Relaxed structures: Ba4CaAl5Sn

One point defect at a time was put into Ba4CaAl5Sn: Al vacancy (3-fold site); Ba vacancy (14-fold site); Ba interstitial. The perfect cell has 33 atoms. Its lattice was held, and the atoms relaxed.

Ba4CaAl5Sn (P-6m2), relaxed in r2SCAN:
{"group": "P-6m2", "cell": {"a": 5.956, "c": 11.015}, "sites": [["Al", "2h", "1/3", "2/3", 0.3179], ["Al", "3k", 0.5093, 0.0185, 0.5], ["Ba", "2g", 0, 0, 0.3255], ["Ba", "2i", "2/3", "1/3", 0.1956], ["Ca", "1c", "1/3", "2/3", 0], ["Sn", "1a", 0, 0, 0]]}

Ba4CaAl5Sn (P-6m2), relaxed in PBEsol:
{"group": "P-6m2", "cell": {"a": 5.877, "c": 10.801}, "sites": [["Al", "2h", "1/3", "2/3", 0.3118], ["Al", "3k", 0.5085, 0.0169, 0.5], ["Ba", "2g", 0, 0, 0.3258], ["Ba", "2i", "2/3", "1/3", 0.1959], ["Ca", "1c", "1/3", "2/3", 0], ["Sn", "1a", 0, 0, 0]]}

A neutral Al vacancy (3-fold site) in Ba4CaAl5Sn (P-6m2), 33-atom cell, relaxed in r2SCAN:
{"group": "P31m", "cell": {"a": 10.316, "c": 11.015}, "sites": [["Al", "1a", 0, 0, 0.6889], ["Al", "2b", "1/3", "2/3", 0.3203], ["Al", "2b", "1/3", "2/3", 0.6783], ["Al", "3c", 0, 0.834, 0.5017], ["Al", "6d", 0.1537, 0.6688, 0.499], ["Ba", "3c", 0, 0.3306, 0.6748], ["Ba", "3c", 0, 0.3347, 0.3275], ["Ba", "3c", 0, 0.659, 0.8042], ["Ba", "3c", 0, 0.6612, 0.1953], ["Ca", "1a", 0, 0, 0.9804], ["Ca", "2b", "1/3", "2/3", 0.0019], ["Sn", "3c", 0, 0.3273, 0.0045]]}

A neutral Al vacancy (3-fold site) in Ba4CaAl5Sn (P-6m2), 33-atom cell, relaxed in PBEsol:
{"group": "P31m", "cell": {"a": 10.18, "c": 10.801}, "sites": [["Al", "1a", 0, 0, 0.3061], ["Al", "2b", "1/3", "2/3", 0.315], ["Al", "2b", "1/3", "2/3", 0.6866], ["Al", "3c", 0, 0.1664, 0.4988], ["Al", "6d", 0.1552, 0.4869, 0.5012], ["Ba", "3c", 0, 0.338, 0.8046], ["Ba", "3c", 0, 0.3406, 0.1948], ["Ba", "3c", 0, 0.6655, 0.6732], ["Ba", "3c", 0, 0.6692, 0.3266], ["Ca", "1a", 0, 0, 0.0129], ["Ca", "2b", "1/3", "2/3", 0.999], ["Sn", "3c", 0, 0.6706, 0.9968]]}

A neutral Ba vacancy (14-fold site) in Ba4CaAl5Sn (P-6m2), 33-atom cell, relaxed in r2SCAN:
{"group": "P31m", "cell": {"a": 10.316, "c": 11.015}, "sites": [["Al", "3c", 0, 0.4862, 0.4992], ["Al", "3c", 0, 0.6605, 0.3197], ["Al", "3c", 0, 0.6627, 0.6817], ["Al", "6d", 0.1607, 0.3328, 0.4998], ["Ba", "1a", 0, 0, 0.6564], ["Ba", "2b", "1/3", "2/3", 0.3169], ["Ba", "2b", "1/3", "2/3", 0.6738], ["Ba", "3c", 0, 0.2811, 0.2058], ["Ba", "3c", 0, 0.3261, 0.8098], ["Ca", "3c", 0, 0.6516, 0.0021], ["Sn", "1a", 0, 0, 0.9934], ["Sn", "2b", "1/3", "2/3", 0.9947]]}

A neutral Ba vacancy (14-fold site) in Ba4CaAl5Sn (P-6m2), 33-atom cell, relaxed in PBEsol:
{"group": "P31m", "cell": {"a": 10.18, "c": 10.801}, "sites": [["Al", "3c", 0, 0.3369, 0.3122], ["Al", "3c", 0, 0.3405, 0.6864], ["Al", "3c", 0, 0.5134, 0.5005], ["Al", "6d", 0.1612, 0.8286, 0.5003], ["Ba", "1a", 0, 0, 0.3423], ["Ba", "2b", "1/3", "2/3", 0.3264], ["Ba", "2b", "1/3", "2/3", 0.6817], ["Ba", "3c", 0, 0.6727, 0.1914], ["Ba", "3c", 0, 0.7143, 0.7948], ["Ca", "3c", 0, 0.3466, 0.9982], ["Sn", "1a", 0, 0, 0.0054], ["Sn", "2b", "1/3", "2/3", 0.0049]]}

A neutral Ba interstitial in Ba4CaAl5Sn (P-6m2), 33-atom cell, relaxed in r2SCAN:
34
Lattice="8.9335 5.1578 0 8.9335 -5.1578 0 0 0 -11.015" pbc="T T T"
Ba 11.053 -3.899 -10.964
Sn 17.14 -0.414 -10.963
Sn 5.802 -0.236 -10.963
Sn 11.631 -0.011 -10.963
Ca 8.702 1.613 -10.964
Ca 14.674 1.585 -10.963
Ca 4.796 2.761 -10.963
Ba 8.755 -1.63 -8.715
Ba 11.882 3.273 -8.724
Ba 15.02 -1.617 -8.273
Al 11.86 -3.449 -7.559
Al 8.915 1.678 -7.458
Al 14.826 1.755 -7.458
Ba 8.917 -5.148 -7.362
Ba 11.863 -0.06 -7.417
Ba 5.862 0.02 -7.417
Al 10.329 -2.558 -5.456
Al 13.334 -2.597 -5.456
Al 7.481 -2.515 -5.456
Al 2.932 -0.062 -5.456
Al 8.894 -0.135 -5.456
Al 14.834 0.001 -5.456
Al 7.4 2.562 -5.456
Al 10.479 2.61 -5.456
Al 13.246 2.642 -5.456
Ba 8.918 -5.148 -3.55
Ba 11.863 -0.061 -3.495
Ba 5.862 0.02 -3.495
Al 8.915 1.677 -3.453
Al 14.826 1.754 -3.454
Al 11.861 -3.449 -3.353
Ba 15.02 -1.616 -2.639
Ba 8.754 -1.633 -2.196
Ba 11.884 3.272 -2.188

A neutral Ba interstitial in Ba4CaAl5Sn (P-6m2), 33-atom cell, relaxed in PBEsol:
34
Lattice="8.8159 5.0899 0 8.8159 -5.0899 0 0 0 -10.8009" pbc="T T T"
Sn 16.875 -0.43 -10.751
Sn 5.701 -0.269 -10.75
Sn 11.436 -0.019 -10.75
Ca 14.446 1.545 -10.75
Ca 8.559 1.573 -10.75
Ca 4.681 2.692 -10.75
Ba 10.857 -3.881 -10.75
Ba 8.657 -1.615 -8.555
Ba 11.732 3.247 -8.558
Ba 14.821 -1.595 -8.127
Al 11.727 -3.39 -7.479
Al 5.824 -3.356 -7.381
Al 8.803 1.663 -7.382
Ba 11.717 -0.051 -7.273
Ba 5.798 0.024 -7.273
Ba 8.807 -5.076 -7.216
Al 13.176 -2.552 -5.35
Al 7.381 -2.482 -5.35
Al 10.21 -2.521 -5.35
Al 8.786 -0.115 -5.35
Al 2.904 -0.048 -5.35
Al 14.649 0.012 -5.35
Al 7.316 2.531 -5.35
Al 10.34 2.573 -5.35
Al 13.092 2.607 -5.35
Ba 8.806 -5.076 -3.484
Ba 11.717 -0.05 -3.426
Ba 5.798 0.024 -3.426
Al 5.824 -3.356 -3.318
Al 8.803 1.663 -3.318
Al 11.727 -3.39 -3.22
Ba 14.821 -1.595 -2.573
Ba 8.657 -1.615 -2.144
Ba 11.73 3.247 -2.141
